Relaxed structures: In3Cu2Co2Sb3

Films of In3Cu2Co2Sb3 with (11-20) faces were cut to different thicknesses. Each has the bulk's composition, and bare surfaces. Indices refer to the conventional cell of the ordered crystal (P3m1). The in-plane lattice was held at the bulk's, and all atoms relaxed.

In3Cu2Co2Sb3 (P3m1), relaxed in PBEsol:
{"group": "P3m1", "cell": {"a": 4.125, "c": 12.844}, "sites": [["Co", "1a", 0, 0, 0.6558], ["Co", "1c", "2/3", "1/3", 0.1503], ["Cu", "1a", 0, 0, 0.8465], ["Cu", "1c", "2/3", "1/3", 0.3461], ["In", "1a", 0, 0, 0.4402], ["In", "1c", "2/3", "1/3", 0.5713], ["In", "1c", "2/3", "1/3", 0.9334], ["Sb", "1a", 0, 0, 0.0774], ["Sb", "1b", "1/3", "2/3", 0.2479], ["Sb", "1b", "1/3", "2/3", 0.7311]]}

The (11-20) surface of In3Cu2Co2Sb3 (P3m1), 4.1 Å film, relaxed in PBEsol:
20
Lattice="12.8443 0 0 0 7.1454 0 0 0 15.0626" pbc="T T F"
In 4.129 0.709 5.736
Sb 12.285 6.197 6.018
Sb 3.284 3.738 6.158
Sb 10.206 2.93 6.338
Cu 2.059 6.187 6.334
In 1.04 1.585 6.502
Co 4.305 5.79 7.194
Co 11.392 1.055 7.345
Cu 8.788 1.064 7.448
In 6.733 6.472 7.412
Cu 8.788 4.637 7.615
In 6.733 2.9 7.65
Co 11.392 4.627 7.717
Co 4.305 2.217 7.868
In 1.04 5.157 8.56
Cu 2.059 2.614 8.729
Sb 10.206 6.503 8.725
Sb 3.284 0.166 8.905
Sb 12.285 2.624 9.044
In 4.129 4.281 9.327

The (11-20) surface of In3Cu2Co2Sb3 (P3m1), 6.2 Å film, relaxed in PBEsol:
30
Lattice="12.8443 0 0 0 7.1454 0 0 0 17.1252" pbc="T T F"
In 3.592 0.96 5.715
In 0.703 1.287 5.824
Sb 12.185 5.671 6.218
Cu 2.031 5.799 6.413
Sb 10.247 3.187 6.525
In 6.372 0.442 6.601
Co 11.223 0.848 6.749
Sb 3.865 3.746 6.943
Cu 8.762 1.175 7.161
Co 4.421 6.153 7.297
Sb 2.594 0.084 8.563
Co 4.468 1.781 8.563
Sb 12.293 2.087 8.563
Cu 2.073 2.535 8.563
In 6.914 2.519 8.563
Cu 8.834 4.21 8.563
Co 11.24 4.418 8.563
In 0.888 4.772 8.563
In 6.495 5.323 8.563
Sb 10.065 6.622 8.563
Co 4.421 6.153 9.828
Cu 8.762 1.175 9.964
Sb 3.865 3.746 10.182
Co 11.223 0.848 10.376
In 6.372 0.442 10.524
Sb 10.247 3.187 10.6
Cu 2.031 5.799 10.712
Sb 12.185 5.671 10.907
In 0.703 1.287 11.302
In 3.592 0.96 11.411

The (11-20) surface of In3Cu2Co2Sb3 (P3m1), 8.3 Å film, relaxed in PBEsol:
40
Lattice="12.8443 0 0 0 7.1454 0 0 0 19.1878" pbc="T T F"
In 0.818 1.361 6.156
In 5.382 1.2 6.425
Sb 11.919 5.933 6.379
In 7.104 5.954 6.422
Cu 1.924 6.111 6.522
Sb 9.75 3.403 6.632
Sb 3.275 3.706 6.605
Co 4.376 5.985 6.636
Cu 8.465 1.069 6.703
Co 10.976 1.109 6.732
In 7.152 2.392 8.507
Co 4.393 2.456 8.523
In 0.846 4.809 8.464
Sb 3.396 0.074 8.572
Sb 11.998 2.314 8.582
Cu 1.941 2.413 8.581
Co 10.961 4.646 8.606
Cu 8.434 4.717 8.573
In 5.507 4.811 8.612
Sb 9.826 6.99 8.58
Cu 8.434 1.144 10.615
Co 10.961 1.074 10.581
In 5.507 1.238 10.576
Sb 9.826 3.417 10.607
Sb 3.396 3.647 10.616
Sb 11.998 5.887 10.606
Cu 1.941 5.986 10.607
In 0.846 1.236 10.724
Co 4.393 6.029 10.665
In 7.152 5.965 10.681
Cu 8.465 4.641 12.485
Co 10.976 4.682 12.456
Sb 3.275 0.133 12.583
Co 4.376 2.412 12.552
Sb 9.75 6.976 12.556
Cu 1.924 2.538 12.666
In 7.104 2.382 12.766
Sb 11.919 2.36 12.808
In 5.382 4.773 12.763
In 0.818 4.934 13.032
